Relaxed structures: CdTe

The outermost plane of Te on both faces of a (110) film of CdTe was replaced by S or Se. The film has 12 atoms in its cell. They relaxed, at the in-plane lattice that an earlier step gave it.

A (110) film of CdTe, about 14 Å thick, relaxed in PBEsol (GPAW):
12
Lattice="6.4698 0 0 0 4.5748 0 0 0 24.4795" pbc="T T F"
Te 4.89 0 6.286
Cd 3.614 2.287 7.127
Cd 6.344 0 8.654
Te 1.499 2.287 8.886
Te 4.771 0 11.021
Cd 3.145 2.287 11.18
Cd 6.379 0 13.299
Te 1.536 2.287 13.458
Te 4.733 0 15.593
Cd 3.109 2.287 15.825
Cd 0.379 0 17.352
Te 1.655 2.287 18.193

A (110) film of CdTe, about 14 Å thick, with S for the outermost Te, relaxed in PBEsol (GPAW):
12
Lattice="6.4698 0 0 0 4.5748 0 0 0 24.9068" pbc="T T F"
S 4.773 0 6.958
Cd 3.81 2.287 7.455
Cd 6.344 0 8.906
Te 1.503 2.287 9.016
Te 4.739 0 11.262
Cd 3.093 2.287 11.355
Cd 6.328 0 13.552
Te 1.504 2.287 13.645
Te 4.737 0 15.891
Cd 3.109 2.287 16.001
Cd 0.575 0 17.452
S 1.538 2.287 17.949

A (110) film of CdTe, about 14 Å thick, with Se for the outermost Te, relaxed in PBEsol (GPAW):
12
Lattice="6.4698 0 0 0 4.5748 0 0 0 24.9068" pbc="T T F"
Se 4.832 0 6.76
Cd 3.734 2.287 7.41
Cd 6.341 0 8.894
Te 1.499 2.287 9.049
Te 4.747 0 11.25
Cd 3.109 2.287 11.371
Cd 6.344 0 13.536
Te 1.512 2.287 13.656
Te 4.734 0 15.857
Cd 3.106 2.287 16.013
Cd 0.499 0 17.497
Se 1.597 2.287 18.147
